Relaxed structures: Ag2Ga2SeTe3

In Ag2Ga2SeTe3, every Ga atom was replaced by B, Fe or Bi. Each began in the structure of Ag2Ga2SeTe3, and the atoms and the lattice relaxed within its symmetry.

Ag2Ga2SeTe3 (C2), relaxed in HISS:
{"group": "C2", "cell": {"a": 13.209, "b": 6.318, "c": 6.233, "beta": 117.09}, "sites": [["Ag", "4c", 0.119, 0.001, 0.8592], ["Ga", "4c", 0.1214, 0.4792, 0.382], ["Se", "2b", 0, 0.2718, 0.5], ["Te", "2a", 0, 0.708, 0], ["Te", "4c", 0.2498, 0.7357, 0.7285]]}

Ag2B2SeTe3 (C2), relaxed in r2SCAN:
{"group": "C2", "cell": {"a": 11.395, "b": 6.152, "c": 5.955, "beta": 118.73}, "sites": [["Ag", "4c", 0.1135, 0.0092, 0.8812], ["B", "4c", 0.1202, 0.4756, 0.387], ["Se", "2b", 0, 0.3043, 0.5], ["Te", "2a", 0, 0.6527, 0], ["Te", "4c", 0.2413, 0.7426, 0.6794]]}

Ag2B2SeTe3 (C2), relaxed in HISS:
{"group": "C2", "cell": {"a": 11.397, "b": 6.118, "c": 5.937, "beta": 119.15}, "sites": [["Ag", "4c", 0.1163, 0.0055, 0.8698], ["B", "4c", 0.1198, 0.478, 0.3844], ["Se", "2b", 0, 0.3122, 0.5], ["Te", "2a", 0, 0.6556, 0], ["Te", "4c", 0.2459, 0.7385, 0.68]]}

Ag2Fe2SeTe3 (C2), spin-polarized, not the ground state, relaxed in PBEsol:
{"group": "C2", "cell": {"a": 12.765, "b": 6.069, "c": 6.005, "beta": 117.58}, "sites": [["Ag", "4c", 0.1195, 0.0015, 0.8623], ["Fe", "4c", 0.1174, 0.4775, 0.3814], ["Se", "2b", 0, 0.2724, 0.5], ["Te", "2a", 0, 0.7035, 0], ["Te", "4c", 0.2491, 0.739, 0.7117]]}

Ag2Fe2SeTe3 (C2), spin-polarized, not the ground state, relaxed in HSE06:
{"group": "C2", "cell": {"a": 13.545, "b": 6.155, "c": 6.275, "beta": 117.54}, "sites": [["Ag", "4c", 0.1217, 0.9992, 0.8598], ["Fe", "4c", 0.118, 0.4762, 0.3805], ["Se", "2b", 0, 0.2624, 0.5], ["Te", "2a", 0, 0.723, 0], ["Te", "4c", 0.2493, 0.2377, 0.2757]]}

Ag2Fe2SeTe3 (C2), spin-polarized, not the ground state, relaxed in HISS:
{"group": "C2", "cell": {"a": 13.778, "b": 6.139, "c": 6.038, "beta": 114.22}, "sites": [["Ag", "4c", 0.1185, 0.0069, 0.8573], ["Fe", "4c", 0.1177, 0.4765, 0.381], ["Se", "2b", 0, 0.2571, 0.5], ["Te", "2a", 0, 0.7202, 0], ["Te", "4c", 0.2488, 0.7339, 0.7327]]}

Ag2Bi2SeTe3 (C2/m), unstable to distortion according to a learned potential, relaxed in PBEsol:
{"group": "C2/m", "cell": {"a": 14.141, "b": 4.31, "c": 7.223, "beta": 100.64}, "sites": [["Ag", "4i", 0.1032, 0.5, 0.3877], ["Bi", "4i", 0.1326, 0, 0.8593], ["Se", "2c", 0, 0, 0.5], ["Te", "2b", 0, 0.5, 0], ["Te", "4i", 0.2396, 0, 0.2771]]}

Ag2Bi2SeTe3 (C2/m), unstable to distortion according to a learned potential, relaxed in HSE06:
{"group": "C2/m", "cell": {"a": 14.58, "b": 4.388, "c": 7.379, "beta": 102.35}, "sites": [["Ag", "4i", 0.0952, 0.5, 0.3881], ["Bi", "4i", 0.1295, 0, 0.8617], ["Se", "2c", 0, 0, 0.5], ["Te", "2b", 0, 0.5, 0], ["Te", "4i", 0.2489, 0.5, 0.7345]]}

Ag2Bi2SeTe3 (C2/m), unstable to distortion according to a learned potential, relaxed in HISS:
{"group": "C2/m", "cell": {"a": 14.623, "b": 4.381, "c": 7.389, "beta": 102.72}, "sites": [["Ag", "4i", 0.0947, 0.5, 0.3878], ["Bi", "4i", 0.1288, 0, 0.8616], ["Se", "2c", 0, 0, 0.5], ["Te", "2b", 0, 0.5, 0], ["Te", "4i", 0.2468, 0.5, 0.7372]]}
